Relaxed structures from a DFT study of S on O's site in Nb2O5 (C2/c)

They can include metastable forms and reference structures, such as a clean host or a free molecule. Learned potentials proposed many of the starting structures, and made any amorphous part.

A periodic cell (Nb48O119S, charge +6), relaxed in r2SCAN:
168
Lattice="-12.7944 0 -0.0595 -3.5454 7.3394 -10.813 -3.5454 -7.3394 -10.813" pbc="T T T"
O -17.449 -0.351 -20.997
O -7.476 0.431 -20.284
O -10.272 -0.377 -19.621
O -12.825 0.331 -19.116
O -15.647 -0.263 -18.771
O -18.177 0.336 -18.298
O -11.753 -2.076 -18.243
Nb -9.949 -1.172 -17.574
Nb -6.407 -1.234 -17.632
O -8.167 -0.455 -17.602
Nb -16.398 1.223 -17.626
O -14.605 1.994 -17.564
Nb -12.837 1.268 -17.516
O -17.367 -2.062 -16.951
O -10.94 0.424 -16.925
O -17.597 2.724 -16.919
O -7.097 -2.75 -16.449
O -13.469 -0.289 -16.425
O -16.389 0.273 -16.077
O -9.958 -2.158 -16.037
O -9.762 2.986 -15.827
O -12.469 -2.836 -15.562
O -6.135 -0.362 -15.567
O -12.389 2.122 -15.582
S -8.408 3.488 -15.296
O -8.827 0.599 -15.023
Nb -17.077 3.668 -14.968
O -8.868 -4.451 -14.881
Nb -10.643 -3.72 -14.888
Nb -7.087 -3.717 -14.903
O -15.283 -2.018 -14.886
Nb -17.043 -1.308 -14.932
Nb -13.488 -1.332 -14.901
Nb -10.74 1.111 -14.881
O -15.308 2.912 -14.947
Nb -13.518 3.676 -14.918
Nb -7.03 0.877 -14.506
O -11.662 4.525 -14.266
O -5.299 -2.807 -14.216
O -11.66 -0.411 -14.235
O -5.479 2.138 -14.219
O -8.101 2.873 -13.925
O -14.229 -4.615 -13.768
O -14.17 0.292 -13.796
O -14.199 5.186 -13.787
O -7.803 -2.149 -13.741
O -17.166 -0.196 -13.454
O -17.047 -5.178 -13.383
O -10.69 2.128 -13.37
O -17.081 4.617 -13.419
O -10.668 -2.762 -13.334
O -13.194 -2.089 -12.873
O -13.165 2.83 -12.899
O -6.793 -4.575 -12.844
O -6.783 5.227 -12.833
O -6.894 0.34 -12.745
Nb -14.132 1.252 -12.256
Nb -11.402 -6.059 -12.198
Nb -7.818 -6.102 -12.191
O -9.587 -5.385 -12.191
Nb -4.992 -3.667 -12.154
Nb -14.236 -3.636 -12.215
O -16.016 -2.906 -12.233
Nb -11.381 -1.229 -12.168
O -9.603 -0.483 -12.204
Nb -4.878 1.363 -12.193
O -15.943 2.056 -12.245
Nb -11.395 3.703 -12.215
O -9.569 4.439 -12.239
Nb -14.191 6.158 -12.224
Nb -7.923 -1.418 -12.067
Nb -4.952 6.142 -12.124
Nb -7.803 3.887 -11.901
O -12.426 -4.537 -11.551
O -12.403 0.349 -11.56
O -12.396 5.251 -11.551
O -6.016 -2.097 -11.527
O -6.011 2.814 -11.549
O -8.619 -2.881 -11.053
O -14.965 -0.257 -11.147
O -8.505 2.135 -11.111
O -14.907 4.597 -11.094
O -14.949 -5.146 -11.03
O -8.534 7.031 -11.013
O -11.374 -7.066 -10.673
O -4.927 0.338 -10.655
O -11.357 2.73 -10.68
O -5.016 -4.626 -10.604
O -11.355 -2.184 -10.623
O -4.983 5.136 -10.611
O -13.906 -2.78 -10.194
O -7.514 -0.403 -10.169
O -13.863 2.077 -10.192
O -7.536 -5.305 -10.126
O -7.535 4.536 -10.112
Nb -14.927 -1.185 -9.591
Nb -5.632 -1.152 -9.584
Nb -14.874 3.622 -9.559
Nb -14.941 -6.17 -9.516
Nb -5.695 -6.183 -9.453
O -10.407 -4.541 -9.512
Nb -8.674 -3.877 -9.456
Nb -12.193 -3.687 -9.493
O -3.892 -1.978 -9.495
O -10.281 0.465 -9.507
Nb -12.067 1.2 -9.501
Nb -8.502 1.187 -9.538
O -3.871 2.861 -9.453
O -10.318 5.35 -9.474
Nb -12.092 6.101 -9.517
Nb -5.621 3.592 -9.418
Nb -8.586 6.187 -9.4
O -6.697 -2.819 -8.899
O -13.095 -0.363 -8.858
O -13.176 -5.234 -8.815
O -6.701 2.063 -8.84
O -13.112 4.542 -8.85
O -9.239 -2.217 -8.39
O -9.203 2.724 -8.366
O -2.858 5.159 -8.361
O -2.819 0.315 -8.348
O -2.895 -4.645 -8.224
O -12.108 -2.724 -7.953
O -5.685 -0.298 -7.981
O -12.068 2.179 -7.965
O -5.708 -5.24 -7.862
O -5.679 4.599 -7.91
O -14.612 -2.035 -7.564
O -8.232 -4.533 -7.469
O -8.19 0.327 -7.466
O -14.584 2.831 -7.483
Nb -6.447 -3.499 -7.143
Nb -9.205 -1.21 -6.867
Nb -2.747 -3.483 -6.833
O -4.656 -2.955 -6.818
Nb -12.739 -1.113 -6.835
O -10.978 -0.431 -6.797
Nb -6.385 1.232 -6.775
Nb -2.807 1.308 -6.809
O -4.62 1.973 -6.798
Nb -9.195 3.684 -6.82
Nb -12.768 3.762 -6.85
O -10.987 4.439 -6.798
O -7.422 -2.121 -6.183
O -13.811 0.378 -6.181
O -7.415 2.76 -6.121
O -9.945 -2.72 -5.659
O -3.53 -0.277 -5.651
O -9.942 2.148 -5.654
O -12.848 -2.197 -5.336
O -6.274 0.162 -5.27
O -12.766 2.774 -5.276
O -2.556 -2.771 -4.761
O -8.889 -0.381 -4.751
O -2.519 2.078 -4.736
Nb -13.438 1.292 -4.168
O -5.191 -2.353 -4.147
Nb -7.234 -1.206 -4.121
O -11.718 0.437 -4.123
Nb -9.954 1.231 -4.091
Nb -3.361 -1.082 -4.05
O -1.7 -0.342 -3.414
O -8.134 2.062 -3.437
O -4.371 0.196 -2.919
O -7.101 -0.314 -2.566
O -9.618 0.353 -2.067
O -12.433 -0.466 -1.389
O -2.468 0.329 -0.704

A periodic cell (Nb20O49S, charge +6), relaxed in r2SCAN:
70
Lattice="6.3972 -7.3394 0.0298 -7.8231 -2.4465 5.3619 -4.9713 -7.3394 -5.4214" pbc="T T T"
Nb -0.732 -13.688 -4.359
Nb -3.592 -11.158 -4.051
Nb -3.565 -6.148 -4.081
O -5.349 -6.924 -4.036
O -1.758 -15.04 -3.418
O -1.637 -10.181 -3.376
O -4.184 -9.499 -2.884
O 2.168 -11.938 -2.837
O -6.958 -9.929 -2.572
O -0.753 -7.619 -2.462
O -0.487 -12.654 -2.45
O -3.113 -11.876 -2.055
O 3.195 -9.359 -2.122
O -3.275 -6.946 -2.015
Nb -1.48 -10.718 -1.554
Nb -8.017 -8.644 -1.47
Nb -4.203 -13.432 -1.38
Nb 2.277 -10.81 -1.403
Nb -4.228 -8.512 -1.379
O -5.937 -12.575 -1.25
O 0.355 -10.354 -1.274
O -6.21 -7.292 -1.28
Nb 1.973 -6.238 -1.295
Nb -1.477 -6.085 -1.309
O 0.297 -5.324 -1.338
S -6.215 -5.74 -1.195
O -2.49 -14.381 -0.699
O -8.824 -11.848 -0.679
O -2.489 -9.363 -0.68
O 3.957 -7.016 -0.717
O -2.645 -4.6 -0.629
O -4.976 -14.886 -0.177
O -0.959 -12.428 -0.237
O -5.088 -9.882 -0.245
O 1.373 -7.747 -0.234
O 1.416 -2.776 -0.162
O -1.489 -2.238 0.057
O -7.764 -9.425 0.172
O -1.415 -7.034 0.236
O -7.794 -14.381 0.285
O -3.727 -12.44 0.592
O -10.322 -10.118 0.642
O -3.961 -7.56 0.67
O 2.437 -5.316 0.725
O -4.025 -2.879 0.689
Nb -4.932 -10.991 1.23
O -6.713 -11.718 1.332
Nb -8.468 -10.913 1.286
Nb -8.533 -6.259 1.274
O -0.396 -4.447 1.34
O -0.437 -9.353 1.359
Nb 1.323 -8.675 1.378
Nb -2.167 -8.489 1.43
O -6.662 -6.854 1.392
Nb -2.185 -3.683 1.363
Nb -4.899 -6.333 1.848
O -3.188 -10.065 1.978
O -9.55 -7.68 1.989
O -3.166 -5.204 2.123
O -5.698 -9.477 2.449
O -5.673 -4.565 2.443
O 0.7 -7.079 2.507
O -8.442 -5.11 2.719
O -2.161 -7.53 2.977
O -4.679 -2.117 3.366
O -4.683 -7.022 3.562
Nb -2.727 -11.029 3.925
O -1.027 -10.194 4.102
Nb -5.719 -3.758 4.102
Nb -2.696 -6.002 4.21

A periodic cell (Nb20O49S, charge +6), relaxed in HSE06:
70
Lattice="6.3972 -7.3394 0.0298 -7.8231 -2.4465 5.3619 -4.9713 -7.3394 -5.4214" pbc="T T T"
O -5.283 -6.801 -4.076
Nb -3.534 -6.027 -4.084
Nb -0.652 -13.534 -4.049
Nb -3.431 -10.963 -4.037
O -1.742 -15.014 -3.385
O -1.707 -10.099 -3.432
O 2.126 -11.914 -2.864
O -4.236 -9.519 -2.901
O -7.058 -9.942 -2.679
O -0.737 -12.478 -2.617
O -0.734 -7.56 -2.639
O -3.24 -11.889 -2.058
O 3.145 -9.341 -2.12
O -3.221 -6.979 -2.103
Nb 2.283 -10.849 -1.465
Nb -4.272 -13.322 -1.371
O -6.085 -12.773 -1.408
Nb -1.369 -10.993 -1.392
Nb -4.158 -8.48 -1.446
Nb -7.762 -8.45 -1.412
Nb -1.45 -6.058 -1.427
O 0.439 -10.453 -1.276
O -5.985 -7.824 -1.346
O 0.353 -5.482 -1.301
Nb 2.021 -6.303 -0.939
O -2.487 -14.325 -0.763
O -8.883 -11.938 -0.781
O -2.481 -9.476 -0.728
O 3.98 -7.006 -0.669
O -2.573 -4.559 -0.706
O -4.958 -14.891 -0.198
O 1.445 -2.737 -0.188
O 1.518 -7.879 -0.118
O -7.879 -14.441 0.034
O -7.841 -9.533 0.041
O -1.402 -7.091 0.035
O -1.577 -2.146 0.013
O -1.435 -11.981 0.089
O -5.07 -9.669 0.146
O -3.978 -12.494 0.549
O -3.838 -7.57 0.543
O -10.342 -10.094 0.563
O 2.432 -5.275 0.669
O -4.194 -3.175 0.782
Nb -2.07 -8.551 1.214
O -6.873 -6.94 1.214
Nb -8.569 -6.103 1.231
Nb -1.884 -3.527 1.244
O -6.702 -11.714 1.312
Nb -4.942 -11.069 1.329
Nb -8.456 -11.01 1.268
S -4.627 -4.647 1.299
O -0.255 -4.365 1.345
O -0.351 -9.307 1.373
Nb -5.361 -7.933 1.543
Nb 1.324 -8.51 1.675
O -3.187 -10.026 2.023
O -9.599 -7.611 1.951
O -3.27 -4.994 1.965
O -5.608 -4.45 2.387
O 0.631 -7.017 2.486
O -5.781 -9.493 2.575
O -2.186 -7.518 2.688
O -8.593 -5.087 2.702
O -4.769 -7.238 3.192
O -4.655 -2.107 3.337
Nb -2.773 -10.835 3.893
O -1.003 -10.312 4.036
Nb -2.876 -6.166 3.977
Nb -5.607 -3.59 4.292

A periodic cell (Nb20O49S, charge +5, net moment 1 μB), relaxed in HSE06:
70
Lattice="6.3972 -7.3394 0.0298 -7.8231 -2.4465 5.3619 -4.9713 -7.3394 -5.4214" pbc="T T T"
Nb -0.66 -13.527 -4.054
O -5.291 -6.804 -4.06
Nb -3.518 -10.976 -4.041
Nb -3.563 -5.984 -4.031
O -1.728 -15.005 -3.397
O -1.721 -10.085 -3.419
O -4.258 -9.53 -2.889
O 2.138 -11.926 -2.768
O -7.078 -9.957 -2.676
O -0.726 -12.475 -2.612
O -0.731 -7.545 -2.631
O -3.236 -11.902 -2.086
O 3.147 -9.321 -2.098
O -3.216 -6.992 -2.088
Nb -4.246 -13.417 -1.458
O -6.08 -12.788 -1.419
Nb -1.402 -11.008 -1.408
Nb 2.259 -10.789 -1.369
Nb -7.775 -8.467 -1.409
Nb -4.16 -8.49 -1.437
Nb -1.452 -6.04 -1.409
O 0.412 -10.431 -1.264
O -5.985 -7.832 -1.329
O 0.34 -5.416 -1.317
Nb 2.016 -6.207 -0.963
O -2.494 -14.338 -0.758
O -8.876 -11.936 -0.781
O -2.486 -9.49 -0.726
O 3.97 -7.009 -0.661
O -2.572 -4.569 -0.683
O -4.966 -14.877 -0.164
O 1.447 -2.712 -0.169
O 1.427 -7.749 -0.141
O -7.855 -14.444 0.044
O -7.856 -9.539 0.034
O -1.383 -7.1 0.033
O -1.421 -2.121 0.012
O -1.433 -11.999 0.08
O -5.077 -9.654 0.164
O -3.802 -7.593 0.528
O -3.977 -12.479 0.564
O -10.352 -10.08 0.578
O -3.951 -2.803 0.619
O 2.439 -5.239 0.671
Nb -2.036 -8.558 1.228
O -6.931 -6.994 1.214
Nb -8.608 -6.089 1.237
Nb -1.984 -3.476 1.2
O -6.711 -11.696 1.319
Nb -4.942 -11.078 1.337
Nb -8.488 -11.023 1.295
O -0.309 -9.317 1.344
O -0.321 -4.351 1.305
S -4.756 -5.119 1.41
Nb 1.445 -8.68 1.507
Nb -5.361 -7.915 1.51
O -3.175 -10.018 2.009
O -9.606 -7.609 1.974
O -3.323 -5.056 1.954
O -5.673 -4.509 2.408
O 0.706 -7.092 2.495
O -5.773 -9.459 2.572
O -2.167 -7.53 2.692
O -8.595 -5.075 2.704
O -4.752 -7.242 3.197
O -4.635 -2.13 3.324
Nb -2.756 -10.811 3.902
O -0.981 -10.277 4.002
Nb -2.841 -6.144 3.993
Nb -5.592 -3.551 4.295

A periodic cell (Nb20O49S, charge +4), relaxed in HSE06:
70
Lattice="6.3972 -7.3394 0.0298 -7.8231 -2.4465 5.3619 -4.9713 -7.3394 -5.4214" pbc="T T T"
O -5.291 -6.806 -4.063
Nb -3.536 -6.045 -4.068
Nb -0.657 -13.516 -4.049
Nb -3.498 -10.99 -4.049
O -1.729 -14.996 -3.397
O -1.713 -10.106 -3.423
O -4.244 -9.512 -2.955
O 2.157 -11.953 -2.757
O -0.722 -12.486 -2.598
O -7.071 -9.957 -2.648
O -0.745 -7.556 -2.621
O -3.24 -11.89 -2.08
O 3.138 -9.345 -2.068
O -3.214 -7.001 -2.071
Nb -4.259 -13.404 -1.459
Nb -4.193 -8.525 -1.465
O -6.092 -12.796 -1.444
Nb -1.396 -10.995 -1.394
Nb 2.266 -10.834 -1.359
Nb -7.786 -8.454 -1.377
O -5.978 -7.843 -1.356
Nb -1.471 -6.065 -1.399
O 0.347 -5.453 -1.347
O 0.413 -10.445 -1.239
Nb 2.008 -6.258 -0.955
O -2.51 -14.327 -0.762
O -8.849 -11.907 -0.767
O -2.431 -9.456 -0.741
O 3.958 -7.016 -0.669
O -2.54 -4.564 -0.676
O -4.976 -14.891 -0.17
O 1.474 -2.723 -0.177
O -4.976 -9.963 -0.14
O 1.385 -7.759 -0.137
O -1.405 -2.132 0.03
O -7.858 -14.433 0.067
O -1.467 -11.974 0.099
O -7.834 -9.515 0.057
O -1.435 -7.085 0.068
O -3.895 -7.724 0.518
O -3.998 -12.53 0.598
O -10.345 -10.089 0.551
O -3.895 -2.729 0.644
O 2.431 -5.275 0.678
O -6.968 -6.954 1.137
Nb -2.046 -8.6 1.239
Nb -8.677 -6.074 1.243
Nb -1.985 -3.503 1.249
Nb -8.511 -11.017 1.285
Nb -4.944 -11.023 1.286
S -4.743 -5.127 1.334
O -0.305 -4.353 1.309
O -6.73 -11.642 1.354
O -0.309 -9.295 1.386
Nb 1.476 -8.696 1.536
Nb -5.335 -7.582 1.659
O -3.284 -5.041 1.925
O -3.156 -10.077 1.974
O -9.608 -7.628 1.97
O -5.619 -4.431 2.408
O -5.648 -9.313 2.499
O 0.709 -7.07 2.496
O -2.257 -7.552 2.687
O -8.589 -5.111 2.738
O -4.785 -7.068 3.39
O -4.618 -2.086 3.361
Nb -2.792 -10.861 3.925
O -1.006 -10.295 4.013
Nb -2.87 -6.125 4.012
Nb -5.624 -3.599 4.19

A periodic cell (Nb20O49S, charge +3, net moment 1 μB), relaxed in HSE06:
70
Lattice="6.3972 -7.3394 0.0298 -7.8231 -2.4465 5.3619 -4.9713 -7.3394 -5.4214" pbc="T T T"
Nb -0.732 -13.491 -4.082
Nb -3.644 -11.111 -4.076
O -5.32 -6.8 -4.112
Nb -3.559 -6.166 -4.078
O -1.744 -15.034 -3.396
O -1.676 -10.083 -3.426
O 2.171 -11.914 -2.864
O -4.204 -9.558 -2.857
O -7.174 -10.077 -2.657
O -0.717 -12.476 -2.619
O -0.754 -7.558 -2.588
O 3.206 -9.363 -2.085
O -3.257 -6.997 -2.058
O -3.166 -11.871 -2.047
Nb -1.441 -10.757 -1.691
Nb 2.204 -10.814 -1.477
O 0.335 -10.209 -1.487
Nb -7.82 -8.505 -1.466
O -6.036 -7.869 -1.454
Nb -4.165 -13.417 -1.358
Nb -4.252 -8.526 -1.408
O -5.961 -12.743 -1.323
Nb -1.478 -6.089 -1.345
O 0.316 -5.479 -1.274
Nb 2.068 -6.258 -1.198
O -2.366 -14.302 -0.697
O -8.798 -11.882 -0.699
O -2.408 -9.475 -0.686
O -2.669 -4.619 -0.704
O 3.947 -7.03 -0.641
O -4.93 -10.002 -0.193
S -5.7 -5.148 -0.195
O -4.863 -14.889 -0.118
O 1.419 -7.712 -0.112
O 1.461 -2.734 -0.093
O -0.795 -12.091 -0.004
O -7.81 -14.402 0.121
O -7.806 -9.466 0.069
O -1.492 -7.09 0.125
O -1.52 -2.258 0.056
O -3.749 -12.461 0.62
O -10.314 -10.098 0.635
O -4.04 -2.854 0.632
O -4.005 -7.664 0.66
O 2.42 -5.267 0.728
Nb -8.458 -10.902 1.234
O -6.681 -11.606 1.314
Nb -4.888 -10.965 1.294
Nb -8.587 -6.207 1.339
O -0.439 -4.39 1.294
Nb -2.266 -3.764 1.314
O -0.354 -9.266 1.41
Nb -2.117 -8.574 1.359
Nb 1.432 -8.666 1.451
O -6.759 -6.924 1.466
Nb -4.979 -6.51 1.789
O -3.133 -10.074 1.999
O -9.55 -7.642 2.023
O -3.252 -5.287 2.02
O -5.617 -9.445 2.537
O 0.759 -7.072 2.59
O -5.671 -4.715 2.618
O -8.531 -5.116 2.738
O -2.197 -7.557 2.823
O -4.65 -2.127 3.355
O -4.693 -7.046 3.563
Nb -2.805 -10.961 4.047
Nb -2.755 -6.041 4.096
Nb -5.647 -3.683 4.066
O -7.427 -2.994 4.067

A periodic cell (Nb20O49S, charge +2), relaxed in HSE06:
70
Lattice="6.3972 -7.3394 0.0298 -7.8231 -2.4465 5.3619 -4.9713 -7.3394 -5.4214" pbc="T T T"
Nb -0.747 -13.506 -4.094
Nb -3.618 -11.098 -4.066
O -5.327 -6.796 -4.109
Nb -3.566 -6.157 -4.073
O -1.752 -15.03 -3.401
O -1.693 -10.105 -3.398
O 2.184 -11.895 -2.892
O -4.209 -9.557 -2.85
O -0.744 -12.466 -2.66
O -7.191 -10.094 -2.648
O -0.768 -7.567 -2.583
O 3.185 -9.373 -2.064
O -3.273 -6.994 -2.056
O -3.189 -11.883 -2.039
Nb -1.436 -10.823 -1.586
Nb 2.169 -10.851 -1.455
O 0.328 -10.202 -1.485
O -6.061 -7.955 -1.476
Nb -4.191 -13.421 -1.363
Nb -7.86 -8.541 -1.44
Nb -4.266 -8.53 -1.402
Nb -1.484 -6.09 -1.357
O -5.988 -12.754 -1.334
O 0.305 -5.465 -1.292
Nb 2.075 -6.2 -1.241
O -2.392 -14.313 -0.693
O -8.817 -11.886 -0.697
O -2.431 -9.489 -0.685
O 3.935 -7.023 -0.66
O -2.664 -4.623 -0.707
S -5.684 -5.249 -0.315
O -4.94 -10.011 -0.175
O -4.882 -14.903 -0.131
O 1.417 -7.666 -0.119
O 1.453 -2.722 -0.086
O -0.832 -12.066 -0.044
O -7.827 -14.41 0.092
O -7.841 -9.494 0.08
O -1.492 -7.09 0.113
O -1.501 -2.248 0.056
O -3.775 -12.462 0.614
O -4 -2.799 0.633
O -10.332 -10.102 0.651
O -3.987 -7.67 0.656
O 2.417 -5.256 0.708
O -6.708 -11.623 1.314
Nb -8.503 -10.969 1.271
Nb -4.913 -10.983 1.306
Nb -8.582 -6.192 1.315
O -0.426 -4.374 1.303
Nb -2.252 -3.747 1.304
O -0.359 -9.254 1.387
Nb -2.126 -8.579 1.352
Nb 1.433 -8.643 1.412
O -6.776 -6.898 1.478
Nb -4.983 -6.427 1.68
O -3.151 -10.074 1.994
O -9.545 -7.636 2.007
O -3.249 -5.271 1.997
O -5.643 -9.469 2.536
O 0.749 -7.068 2.581
O -5.684 -4.697 2.637
O -8.55 -5.103 2.724
O -2.192 -7.56 2.812
O -4.666 -2.119 3.352
O -4.702 -7.028 3.498
Nb -2.828 -10.965 4.031
O -1.054 -10.321 4.085
Nb -2.793 -6.045 4.076
Nb -5.668 -3.663 4.068

A periodic cell (Nb20O49S, charge +1, net moment 1 μB), relaxed in HSE06:
70
Lattice="6.3972 -7.3394 0.0298 -7.8231 -2.4465 5.3619 -4.9713 -7.3394 -5.4214" pbc="T T T"
Nb -0.722 -13.501 -4.06
Nb -3.554 -11.068 -4.062
O -5.309 -6.762 -4.056
Nb -3.516 -6.134 -4.08
O -1.737 -15.029 -3.407
O -1.729 -10.11 -3.402
O 2.23 -11.836 -2.926
O -4.213 -9.524 -2.865
O -7.191 -10.097 -2.655
O -0.771 -12.47 -2.614
O -0.768 -7.578 -2.575
O -3.228 -11.882 -2.036
O 3.217 -9.324 -2.036
O -3.265 -6.976 -2.036
Nb 2.186 -10.822 -1.467
Nb -4.188 -13.431 -1.375
Nb -1.439 -10.943 -1.393
O 0.352 -10.276 -1.414
Nb -7.85 -8.564 -1.41
Nb -4.233 -8.535 -1.398
O -6.056 -7.992 -1.442
Nb -1.459 -6.067 -1.375
O -5.988 -12.763 -1.344
O 0.343 -5.458 -1.3
Nb 2.103 -6.186 -1.234
O -2.422 -14.343 -0.704
O -8.813 -11.9 -0.712
O -2.441 -9.441 -0.707
O -2.521 -4.548 -0.746
O 3.966 -6.997 -0.641
S -5.271 -5.446 -0.49
O -4.91 -14.946 -0.175
O -4.926 -10.035 -0.181
O 1.447 -7.669 -0.127
O 1.47 -2.729 -0.118
O -7.818 -14.403 0.115
O -1.391 -11.98 0.086
O -7.854 -9.532 0.081
O -1.499 -7.056 0.112
O -1.47 -2.195 0.094
O -10.335 -10.115 0.64
O -3.981 -2.813 0.623
O -3.916 -12.531 0.662
O -3.983 -7.71 0.718
O 2.434 -5.251 0.716
Nb -8.544 -11.038 1.315
Nb -4.924 -10.99 1.311
Nb -2.119 -8.577 1.341
Nb -8.574 -6.119 1.3
O -0.382 -4.343 1.324
Nb -2.21 -3.762 1.304
O -6.721 -11.628 1.351
O -0.339 -9.245 1.356
Nb 1.458 -8.649 1.4
O -6.769 -6.852 1.441
Nb -4.982 -6.409 1.671
O -3.134 -10.077 1.98
O -9.542 -7.651 1.966
O -3.199 -5.278 2.006
O -5.634 -9.457 2.547
O 0.755 -7.076 2.565
O -5.655 -4.677 2.578
O -2.164 -7.579 2.822
O -8.561 -5.122 2.77
O -4.665 -2.132 3.34
O -4.664 -7.028 3.493
Nb -2.82 -10.947 4.05
O -1.026 -10.324 4.063
Nb -2.783 -6.062 4.077
Nb -5.648 -3.668 4.051

A periodic cell (Nb20O49S), relaxed in HSE06:
70
Lattice="6.3972 -7.3394 0.0298 -7.8231 -2.4465 5.3619 -4.9713 -7.3394 -5.4214" pbc="T T T"
Nb -0.724 -13.494 -4.052
Nb -3.506 -6.131 -4.069
Nb -3.549 -11.053 -4.039
O -5.309 -6.754 -4.04
O -1.729 -15.018 -3.401
O -1.729 -10.107 -3.389
O 2.219 -11.837 -2.926
O -4.206 -9.516 -2.822
O -7.188 -10.081 -2.657
O -0.767 -12.472 -2.597
O -0.739 -7.571 -2.582
O -3.235 -11.886 -2.028
O 3.219 -9.333 -2.021
O -3.232 -6.983 -2.042
Nb 2.169 -10.818 -1.47
Nb -4.208 -13.429 -1.365
O -6.008 -12.787 -1.359
Nb -1.44 -10.949 -1.375
O 0.344 -10.246 -1.424
Nb -7.851 -8.558 -1.41
Nb -4.228 -8.5 -1.362
O -6.059 -7.975 -1.424
Nb -1.453 -6.053 -1.368
Nb 2.14 -6.129 -1.273
O 0.358 -5.456 -1.3
O -2.46 -4.515 -0.752
O -2.429 -14.347 -0.701
O -8.812 -11.901 -0.707
O -2.431 -9.439 -0.717
O 3.977 -6.993 -0.64
S -5.215 -5.398 -0.428
O -4.914 -14.963 -0.179
O -4.926 -10.053 -0.186
O 1.47 -7.634 -0.12
O 1.464 -2.71 -0.09
O -7.823 -14.402 0.118
O -1.484 -11.959 0.113
O -7.855 -9.537 0.076
O -1.495 -7.048 0.116
O -1.453 -2.175 0.11
O -10.332 -10.116 0.648
O -3.971 -2.8 0.615
O -3.959 -12.556 0.67
O -3.947 -7.8 0.738
O 2.442 -5.231 0.724
O -6.722 -11.637 1.347
Nb -8.538 -11.04 1.324
Nb -4.918 -11.002 1.309
O -0.332 -9.243 1.328
Nb -2.138 -8.583 1.344
Nb -8.553 -6.129 1.308
O -0.377 -4.331 1.339
Nb -2.204 -3.751 1.301
Nb 1.451 -8.627 1.378
O -6.811 -6.884 1.45
Nb -4.99 -6.341 1.521
O -3.121 -10.11 1.986
O -9.559 -7.66 1.968
O -3.177 -5.267 2.001
O -5.627 -9.478 2.552
O 0.757 -7.076 2.573
O -5.651 -4.704 2.623
O -2.141 -7.599 2.829
O -8.559 -5.133 2.786
O -4.663 -2.13 3.338
O -4.634 -7.037 3.468
Nb -2.818 -10.949 4.049
O -1.025 -10.319 4.061
Nb -2.824 -6.079 4.062
Nb -5.642 -3.66 4.058

A periodic cell (Nb20O49S, charge +6), relaxed in DD-RSH-CAM:
70
Lattice="6.3972 -7.3394 0.0298 -7.8231 -2.4465 5.3619 -4.9713 -7.3394 -5.4214" pbc="T T T"
Nb -0.658 -13.525 -4.059
O -5.287 -6.759 -4.077
Nb -3.53 -6.026 -4.079
Nb -3.414 -10.961 -4.027
O -1.742 -14.993 -3.374
O -1.703 -10.087 -3.425
O 2.145 -11.916 -2.853
O -4.213 -9.531 -2.874
O -7.067 -9.922 -2.71
O -0.749 -7.548 -2.665
O -0.753 -12.464 -2.643
O -3.237 -11.901 -2.062
O 3.133 -9.346 -2.126
O -3.226 -6.993 -2.106
Nb 2.288 -10.857 -1.465
Nb -4.266 -13.327 -1.358
O -6.081 -12.806 -1.407
Nb -1.368 -11.007 -1.394
Nb -7.76 -8.454 -1.419
Nb -4.151 -8.492 -1.434
Nb -1.461 -6.069 -1.435
O 0.443 -10.496 -1.271
O -5.982 -7.862 -1.341
O 0.343 -5.532 -1.287
Nb 2.024 -6.315 -0.936
O -2.484 -14.333 -0.754
O -8.882 -11.941 -0.782
O -2.48 -9.493 -0.717
O 3.979 -7.019 -0.668
O -2.571 -4.562 -0.707
O -4.943 -14.882 -0.175
O 1.471 -2.72 -0.157
O 1.53 -7.87 -0.092
O -7.894 -14.447 0.009
O -7.85 -9.542 0.018
O -1.434 -7.103 0.016
O -1.595 -2.154 -0.013
O -1.447 -11.999 0.071
O -5.066 -9.665 0.174
O -3.983 -12.484 0.543
O -10.341 -10.083 0.547
O -3.85 -7.587 0.547
O 2.431 -5.268 0.654
O -4.198 -3.18 0.783
Nb -2.078 -8.544 1.21
O -6.886 -6.948 1.226
Nb -8.571 -6.11 1.224
Nb -1.877 -3.513 1.23
O -6.703 -11.679 1.314
Nb -4.939 -11.068 1.337
Nb -8.458 -11.002 1.259
S -4.606 -4.629 1.311
O -0.245 -4.32 1.342
O -0.355 -9.264 1.383
Nb -5.37 -7.929 1.55
Nb 1.325 -8.502 1.691
O -3.184 -10.025 2.032
O -9.604 -7.606 1.959
O -3.262 -4.965 1.968
O -5.575 -4.428 2.394
O 0.646 -7.021 2.511
O -5.768 -9.482 2.582
O -2.209 -7.506 2.669
O -8.612 -5.083 2.678
O -4.779 -7.24 3.185
O -4.652 -2.105 3.334
Nb -2.776 -10.842 3.879
Nb -2.874 -6.167 3.97
O -7.402 -3.014 4.007
Nb -5.604 -3.594 4.293
